Relaxed structures: SnO2

In SnO2, every Sn atom was replaced by Ti or Zr. Each began in the structure of SnO2, and the atoms and the lattice relaxed within its symmetry.

SnO2 (C2/m), relaxed in r2SCAN (our DFT code):
{"group": "C2/m", "cell": {"a": 5.925, "b": 8.845, "c": 5.579, "beta": 120.44}, "sites": [["O", "4i", 0.1879, 0, 0.7747], ["O", "8j", 0.2049, 0.1691, 0.2865], ["Sn", "2a", 0, 0, 0], ["Sn", "4h", 0, 0.1807, 0.5]]}

SnO2 (C2/m), relaxed in PBEsol (our DFT code):
{"group": "C2/m", "cell": {"a": 5.952, "b": 8.87, "c": 5.595, "beta": 120.46}, "sites": [["O", "4i", 0.1893, 0, 0.7764], ["O", "8j", 0.204, 0.1693, 0.2868], ["Sn", "2a", 0, 0, 0], ["Sn", "4h", 0, 0.1805, 0.5]]}

SnO2 (C2/m), relaxed in LDA (VASP):
{"group": "C2/m", "cell": {"a": 5.908, "b": 8.823, "c": 5.568, "beta": 120.86}, "sites": [["O", "4i", 0.1903, 0, 0.7772], ["O", "8j", 0.204, 0.169, 0.2871], ["Sn", "2a", 0, 0, 0], ["Sn", "4h", 0, 0.1803, 0.5]]}

SnO2 (C2/m), relaxed in r2SCAN+SOC (our DFT code):
{"group": "C2/m", "cell": {"a": 5.925, "b": 8.844, "c": 5.579, "beta": 120.44}, "sites": [["O", "4i", 0.1879, 0, 0.7747], ["O", "8j", 0.2049, 0.1691, 0.2865], ["Sn", "2a", 0, 0, 0], ["Sn", "4h", 0, 0.1807, 0.5]]}

TiO2 (C2/m), relaxed in r2SCAN (our DFT code):
{"group": "C2/m", "cell": {"a": 5.563, "b": 8.292, "c": 5.223, "beta": 119.21}, "sites": [["O", "4i", 0.1862, 0, 0.7699], ["O", "8j", 0.212, 0.1699, 0.2813], ["Ti", "2a", 0, 0, 0], ["Ti", "4h", 0, 0.1815, 0.5]]}

TiO2 (C2/m), relaxed in LDA (VASP):
{"group": "C2/m", "cell": {"a": 5.485, "b": 8.227, "c": 5.16, "beta": 119.05}, "sites": [["O", "4i", 0.1895, 0, 0.7703], ["O", "8j", 0.2125, 0.1696, 0.2803], ["Ti", "2a", 0, 0, 0], ["Ti", "4h", 0, 0.1806, 0.5]]}

TiO2 (C2/m), relaxed in r2SCAN+SOC (our DFT code):
{"group": "C2/m", "cell": {"a": 5.563, "b": 8.292, "c": 5.223, "beta": 119.21}, "sites": [["O", "4i", 0.1862, 0, 0.7699], ["O", "8j", 0.212, 0.1699, 0.2813], ["Ti", "2a", 0, 0, 0], ["Ti", "4h", 0, 0.1815, 0.5]]}

ZrO2 (C2/m), relaxed in r2SCAN (our DFT code):
{"group": "C2/m", "cell": {"a": 6.147, "b": 8.928, "c": 5.739, "beta": 121.59}, "sites": [["O", "4i", 0.1734, 0, 0.7692], ["O", "8j", 0.2039, 0.1705, 0.2866], ["Zr", "2a", 0, 0, 0], ["Zr", "4h", 0, 0.1827, 0.5]]}

ZrO2 (C2/m), relaxed in LDA (VASP):
{"group": "C2/m", "cell": {"a": 6.077, "b": 8.857, "c": 5.679, "beta": 121.62}, "sites": [["O", "4i", 0.1752, 0, 0.7698], ["O", "8j", 0.2034, 0.1704, 0.2862], ["Zr", "2a", 0, 0, 0], ["Zr", "4h", 0, 0.1822, 0.5]]}

ZrO2 (C2/m), relaxed in r2SCAN+SOC (our DFT code):
{"group": "C2/m", "cell": {"a": 6.146, "b": 8.927, "c": 5.739, "beta": 121.59}, "sites": [["O", "4i", 0.1734, 0, 0.7692], ["O", "8j", 0.2039, 0.1705, 0.2866], ["Zr", "2a", 0, 0, 0], ["Zr", "4h", 0, 0.1827, 0.5]]}

ZrO2 (C2/m), held on the lattice of SnO2, relaxed in r2SCAN (our DFT code):
{"group": "C2/m", "cell": {"a": 5.925, "b": 8.845, "c": 5.579, "beta": 120.43}, "sites": [["O", "4i", 0.187, 0, 0.7711], ["O", "8j", 0.2068, 0.1696, 0.2827], ["Zr", "2a", 0, 0, 0], ["Zr", "4h", 0, 0.1814, 0.5]]}

ZrO2 (C2/m), held on the lattice of SnO2, relaxed in PBEsol (our DFT code):
{"group": "C2/m", "cell": {"a": 5.952, "b": 8.87, "c": 5.595, "beta": 120.46}, "sites": [["O", "4i", 0.1835, 0, 0.7697], ["O", "8j", 0.2063, 0.1699, 0.283], ["Zr", "2a", 0, 0, 0], ["Zr", "4h", 0, 0.1814, 0.5]]}

ZrO2 (C2/m), held on the lattice of SnO2, relaxed in LDA (VASP):
{"group": "C2/m", "cell": {"a": 5.909, "b": 8.822, "c": 5.568, "beta": 120.86}, "sites": [["O", "4i", 0.1857, 0, 0.7717], ["O", "8j", 0.2058, 0.1697, 0.2835], ["Zr", "2a", 0, 0, 0], ["Zr", "4h", 0, 0.1809, 0.5]]}

ZrO2 (C2/m), held on the lattice of SnO2, relaxed in r2SCAN+SOC (our DFT code):
{"group": "C2/m", "cell": {"a": 5.925, "b": 8.844, "c": 5.579, "beta": 120.44}, "sites": [["O", "4i", 0.187, 0, 0.7712], ["O", "8j", 0.2068, 0.1696, 0.2827], ["Zr", "2a", 0, 0, 0], ["Zr", "4h", 0, 0.1814, 0.5]]}
